Crystal record: MnFe3Zn2Al2 (Fmmm)

This crystal was derived from Fe2ZnAl (P4/mmm) by replacing 25% of the Fe by Mn in an ordered pattern.

Our DFT code relaxed the cell in r2SCAN, with our DFT code's soft PAW datasets, plane waves to 500 eV, Gaussian smearing of 0.1 eV. A copy was also relaxed with PBEsol (our DFT code) and the machine-learned potential PET-OMat-S.

Computing times, on virtual CPUs of a shared AMD EPYC server
Method | k-points | One run
r2SCAN (our DFT code) | 9×9×9 | 2 min on 1 CPU
PBEsol (our DFT code) | 9×9×9 | 2.6 min on 1 CPU
PET-OMat-S | n/a | under 1 s on 1 CPU
PBEsol+DMFT (w2dynamics) | 8×8×8 | not given
One run is the wall time to compute the 8-atom cell from scratch, at fixed geometry with those k-points, plus any analysis of its bands, orbitals and charges, which differs between methods. DMFT's k-points and times are for primitive cells, which can have fewer atoms, and one run covers its bands and all the iterations of its loop.

r2SCAN tends to overstate a metal's moments. The formation energy's elemental references include antiferromagnetic fcc Mn. Bulk MnFe3Zn2Al2 was computed with parallel spins. At its relaxed geometry under PBEsol, the lower of two antiparallel starts ends about 20 meV per magnetic atom higher, and no other order was tried. That test may not hold for r2SCAN, which finds much larger moments.

data_MnFe3Zn2Al2
_symmetry_space_group_name_H-M 'Fmmm'
_symmetry_Int_Tables_number 69
_cell_length_a 7.065
_cell_length_b 7.518
_cell_length_c 7.767
_cell_angle_alpha 90
_cell_angle_beta 90
_cell_angle_gamma 90
loop_
_atom_site_label
_atom_site_fract_x
_atom_site_fract_y
_atom_site_fract_z
Al1 0 0.25 0.25
Mn1 0 0 0.5
Fe1 0 0 0
Fe2 0.25 0.25 0
Zn1 0.25 0 0.25

Property | Method and value
Formation energy (eV/atom) | r2SCAN gives −0.140, PBEsol gives −0.124, PET-OMat-S gives −0.140
Spin moment per atom (μB) | r2SCAN gives 1.29, PBEsol gives 1.08
Volume per atom (Å³) | r2SCAN gives 12.89, PBEsol gives 12.26, PET-OMat-S gives 12.79
Bulk modulus (GPa) | r2SCAN gives 126, PBEsol gives 151, PET-OMat-S gives 116

It has no band gap in r2SCAN. r2SCAN-L in the program VASP has no result, as it failed a test of convergence. Dynamical mean-field theory (PBEsol+DMFT in w2dynamics; U = 6.6 eV and J = 0.82 eV on Fe d; U = 6 eV and J = 0.76 eV on Mn d) describes the paramagnet at 600 K. Such results depend on U and J. The paramagnet is a bad metal, in which d electrons of Mn and Fe scatter too strongly to form quasiparticles, so it has no mass enhancement. It has unscreened d moments of up to 2.9 μB.

At 0 K, PBEsol finds no imaginary vibration at the zone centre. Its r2SCAN energy of mixing from Fe2ZnAl and Mn2ZnAl in the P4/mmm structure is −10 meV/atom.